Relaxed structures from a DFT study of Pt on Ga's site in GaN (P63mc)

They can include metastable forms and reference structures, such as a clean host or a free molecule. Learned potentials proposed many of the starting structures, and made any amorphous part.

A periodic cell (Ga35N36Pt, charge -2, net moment 1 μB), relaxed in DD-RSH-CAM:
72
Lattice="9.5516 0 0 4.7758 8.2719 0 0 0 10.3689" pbc="T T T"
Ga 6.335 7.387 0.002
Pt 9.555 1.53 0.418
N 3.187 1.819 1.945
N 6.362 1.82 1.943
N 4.775 4.575 1.954
N 7.955 4.595 1.96
N 11.146 4.594 1.957
N 6.379 7.318 1.978
N 9.55 7.337 1.952
N 12.723 7.317 1.969
N 9.551 1.884 2.441
Ga 1.609 0.888 2.607
Ga 4.775 0.905 2.574
Ga 7.943 0.888 2.6
Ga 3.173 3.658 2.578
Ga 6.376 3.658 2.579
Ga 9.55 3.735 2.636
Ga 4.774 6.419 2.585
Ga 7.96 6.42 2.591
Ga 11.142 6.42 2.588
N 4.78 0.905 4.534
N 3.185 3.669 4.537
N 6.373 3.667 4.538
N 4.779 6.417 4.54
N 7.968 6.425 4.547
N 11.14 6.426 4.546
N 1.638 0.887 4.586
N 7.923 0.885 4.58
N 9.556 3.735 4.598
Ga 9.554 1.841 5.088
Ga 3.2 1.83 5.19
Ga 6.36 1.828 5.188
Ga 4.779 4.581 5.183
Ga 7.955 4.6 5.211
Ga 11.154 4.601 5.212
Ga 6.375 7.332 5.189
Ga 9.554 7.343 5.195
Ga 12.733 7.332 5.188
N 3.196 1.834 7.127
N 6.351 1.832 7.126
N 9.548 1.838 7.063
N 4.773 4.578 7.135
N 7.937 4.594 7.141
N 11.161 4.593 7.142
N 6.361 7.323 7.122
N 9.549 7.339 7.149
N 12.736 7.322 7.122
Ga 1.57 0.916 7.736
Ga 7.976 0.914 7.734
Ga 4.773 0.91 7.799
Ga 3.18 3.663 7.788
Ga 6.367 3.662 7.786
Ga 9.548 3.659 7.795
Ga 4.773 6.42 7.779
Ga 7.948 6.424 7.815
Ga 11.15 6.423 7.813
N 1.688 0.846 9.612
N 7.874 0.849 9.612
N 4.779 0.923 9.745
N 3.187 3.67 9.738
N 6.369 3.669 9.736
N 9.549 3.843 9.654
N 4.778 6.402 9.726
N 7.938 6.442 9.755
N 11.168 6.439 9.755
Ga 3.145 1.819 10.343
Ga 6.412 1.819 10.341
Ga 4.778 4.577 10.364
Ga 7.992 4.58 10.353
Ga 11.11 4.577 10.351
Ga 9.552 7.341 10.351
Ga 12.769 7.384 10.366

A periodic cell (Ga35N36Pt, charge -3), relaxed in DD-RSH-CAM:
72
Lattice="9.5516 0 0 4.7758 8.2719 0 0 0 10.3689" pbc="T T T"
Ga 3.087 1.839 0.016
Ga 6.31 7.42 0.016
Pt 10.043 1.554 0.363
N 3.249 1.833 2.007
N 6.357 1.83 1.957
N 4.772 4.587 1.953
N 7.951 4.591 1.957
N 11.143 4.592 1.97
N 6.392 7.283 2.009
N 9.557 7.337 1.959
N 12.727 7.339 1.967
N 9.451 1.884 2.345
Ga 1.569 0.923 2.492
Ga 4.794 0.903 2.593
Ga 7.916 0.902 2.618
Ga 3.182 3.663 2.58
Ga 6.371 3.663 2.578
Ga 9.535 3.705 2.617
Ga 4.774 6.427 2.58
Ga 7.972 6.41 2.592
Ga 11.146 6.421 2.584
N 1.617 0.902 4.541
N 3.185 3.687 4.537
N 6.365 3.671 4.544
N 4.762 6.421 4.537
N 7.979 6.423 4.55
N 4.79 0.898 4.551
N 7.914 0.889 4.591
N 9.551 3.724 4.591
N 11.138 6.431 4.552
Ga 3.194 1.833 5.139
Ga 9.545 1.836 5.095
Ga 6.371 7.339 5.137
Ga 6.355 1.831 5.211
Ga 4.774 4.591 5.188
Ga 7.953 4.599 5.21
Ga 11.147 4.6 5.205
Ga 9.552 7.346 5.214
Ga 12.727 7.339 5.204
N 6.34 1.841 7.141
N 9.523 1.84 7.063
N 3.206 1.857 7.069
N 4.768 4.586 7.137
N 7.931 4.595 7.14
N 11.148 4.596 7.138
N 6.351 7.301 7.065
N 12.724 7.327 7.137
N 9.538 7.347 7.168
Ga 1.58 0.91 7.626
Ga 4.747 0.927 7.825
Ga 7.957 0.919 7.798
Ga 3.173 3.663 7.779
Ga 6.36 3.667 7.795
Ga 9.539 3.658 7.802
Ga 4.771 6.431 7.778
Ga 7.928 6.432 7.824
Ga 11.137 6.423 7.831
N 1.867 0.744 9.425
N 7.822 0.852 9.656
N 3.188 3.685 9.725
N 6.355 3.675 9.741
N 9.533 3.836 9.656
N 4.761 6.415 9.724
N 4.757 0.941 9.769
N 7.925 6.43 9.763
N 11.15 6.423 9.77
Ga 9.533 7.353 10.349
Ga 6.388 1.815 10.352
Ga 4.769 4.592 10.359
Ga 7.98 4.58 10.352
Ga 11.101 4.551 10.36
Ga 12.746 7.402 10.358

A periodic cell (Ga35N36Pt, charge -1), relaxed in DD-RSH-CAM:
72
Lattice="9.5516 0 0 4.7758 8.2719 0 0 0 10.3689" pbc="T T T"
Ga 6.337 7.353 0
Pt 9.54 1.5 0.384
N 3.174 1.817 1.94
N 6.38 1.817 1.937
N 4.775 4.572 1.952
N 7.953 4.6 1.956
N 11.148 4.599 1.952
N 6.373 7.33 1.97
N 9.551 7.343 1.95
N 12.73 7.33 1.963
N 9.56 1.893 2.343
Ga 1.621 0.877 2.642
Ga 4.777 0.911 2.568
Ga 7.936 0.878 2.637
Ga 3.173 3.661 2.578
Ga 6.378 3.661 2.577
Ga 9.552 3.752 2.638
Ga 4.776 6.415 2.584
Ga 7.96 6.425 2.589
Ga 11.143 6.424 2.586
N 4.781 0.914 4.53
N 3.186 3.668 4.535
N 6.373 3.667 4.535
N 4.78 6.42 4.538
N 7.966 6.434 4.543
N 11.145 6.435 4.542
N 1.623 0.9 4.588
N 7.942 0.901 4.582
N 9.556 3.728 4.589
Ga 9.557 1.856 5.127
Ga 3.2 1.835 5.191
Ga 6.361 1.835 5.187
Ga 4.779 4.582 5.178
Ga 7.953 4.604 5.199
Ga 11.156 4.605 5.2
Ga 6.372 7.334 5.189
Ga 9.555 7.349 5.186
Ga 12.739 7.333 5.186
N 3.189 1.829 7.136
N 6.356 1.829 7.132
N 9.548 1.855 7.084
N 4.772 4.573 7.131
N 7.935 4.598 7.13
N 11.16 4.596 7.132
N 6.358 7.328 7.125
N 9.549 7.341 7.141
N 12.739 7.325 7.122
Ga 1.561 0.916 7.718
Ga 7.984 0.914 7.708
Ga 4.773 0.907 7.781
Ga 3.177 3.666 7.78
Ga 6.369 3.666 7.778
Ga 9.547 3.684 7.796
Ga 4.773 6.412 7.772
Ga 7.951 6.424 7.796
Ga 11.147 6.423 7.794
N 1.586 0.862 9.629
N 7.971 0.859 9.617
N 4.778 0.921 9.736
N 3.178 3.664 9.733
N 6.375 3.664 9.731
N 9.545 3.866 9.656
N 4.778 6.39 9.724
N 7.937 6.462 9.741
N 11.169 6.458 9.741
Ga 3.138 1.824 10.342
Ga 6.416 1.824 10.338
Ga 7.986 4.598 10.35
Ga 11.112 4.591 10.348
Ga 4.776 4.563 10.363
Ga 9.552 7.34 10.356
Ga 12.768 7.348 10.364
